GeZnO2 (P21/m)

GeZnO2 was derived from SnZnO2 (P21/m; itself made from SnO by substitution) by replacing Sn by Ge.

How was it computed?
rVV10: plane-wave DFT (our DFT code), gave the structure
HSE06: hybrid DFT (our DFT code), at the rVV10 geometry
rSCAN: meta-GGA DFT (VASP), at the rVV10 geometry

Computing times, on virtual CPUs of a shared Intel Xeon (Granite Rapids) server
Method | k-points | One run
rVV10 (our DFT code) | 5×10×7 | 76 s on 1 CPU
rSCAN (VASP) | 5×10×7 | not given
HSE06 (our DFT code) | 3×6×4 | 2.4 min on 2 CPUs
One run is the wall time to compute the 8-atom cell from scratch, at fixed geometry with those k-points, plus any analysis of its bands, orbitals and charges, which differs between methods.

A machine-learned potential finds that this structure, once disturbed, distorts and gains at least 136 meV per atom. The geometry comes from the rVV10 functional, which tends to make lattice constants too large, by up to about 3%.

Where are the atoms?
The crystal is monoclinic (P21/m). Its primitive cell in extended XYZ format, in Å:
8
Lattice="7.4224 0 0.9361 0 3.1045 0 -0.9879 0 4.5538" pbc="T T T"
O 2.582 0.776 1.808
O 3.852 2.328 3.682
O 5.886 0.776 4.463
O 0.548 2.328 1.027
Zn 0.311 0.776 4.464
Zn 6.123 2.328 1.026
Ge 1.681 2.328 2.563
Ge 4.753 0.776 2.927

Zn has 4 O at 2.05 to 2.29 Å; Ge has 3 O at 1.91 to 1.95 Å.

What does the calculation predict?
Property | Method and value
Band gap (eV) | rVV10 gives 1.04, HSE06 gives 1.92, rSCAN gives 1.28
Formation energy (eV/atom) | rVV10 gives −1.250
Volume per atom (Å³) | rVV10 gives 13.48
Harmonic-mean electron mass (m_e) | rVV10 gives 0.581, rSCAN gives 0.568
Harmonic-mean hole mass (m_e) | rVV10 gives 1.26, rSCAN gives 1.26

In rVV10 the gap is indirect.